Computed properties of CdCuSeSO8 (Cm)

CdCuSeSO8 was built from CdSO4 (Cmcm) by making a 1 + 1 superlattice of S and Se (001) planes (on the ordered crystal's own axes), then replacing 50% of the Cd by Cu in an ordered pattern.

The geometry is from PBE (VASP, 520 eV cutoff) under symmetry constraints. Values from the machine-learned potential MACE-MPA-0 follow a separate relaxation.

Computing times, on virtual CPUs of a shared server
Method | k-points | One run
PBE (VASP) | 7×7×4 | 3 min on 8 CPUs
MACE-MPA-0 | n/a | under 1 s on 1 CPU
One run is the wall time to compute the 12-atom cell from scratch, at fixed geometry with those k-points, plus any analysis of its bands, orbitals and charges, which differs between methods.

A machine-learned potential finds that this structure, once disturbed, distorts and gains at least 11 meV per atom. The density of states is a broadened average over interpolated bands, and can be 20% or more from the value at the Fermi level itself. PBE often misses the gap of magnetic compounds like this one. The formation energy's elemental references include the S8 molecule. The spins were started parallel, and another order may lie lower.

{"space_group": "Cm (No. 8)", "abc_angstrom": [8.182, 5.54, 7.084], "angles": [90, 93.54, 90], "sites": [["O", "4b", 0.0405, 0.2789, 0.7638], ["O", "4b", 0.4707, 0.2483, 0.2343], ["O", "2a", 0.7328, 0, 0.5821], ["O", "2a", 0.2285, 0, 0.0406], ["O", "2a", 0.2647, 0, 0.4457], ["O", "2a", 0.7608, 0, 0.9326], ["Se", "2a", 0.3507, 0, 0.2393], ["S", "2a", 0.6476, 0, 0.7599], ["Cu", "2a", 0.9952, 0, 0.9964], ["Cd", "2a", 0.9972, 0, 0.5073]]}

Method | Formation energy (eV/atom) | Spin moment per atom (μB) | Volume per atom (Å³) | Density of states within 0.4 eV of E_F (states/eV per atom)
PBE | −0.940 | 0.08 | 13.36 | 0.18
MACE-MPA-0 | −1.113 | n/a | 13.48 | n/a

It has no band gap in PBE, and the states at the Fermi level are mainly Cu d and O p.

At 0 K, MACE-MPA-0 finds it unstable against strain.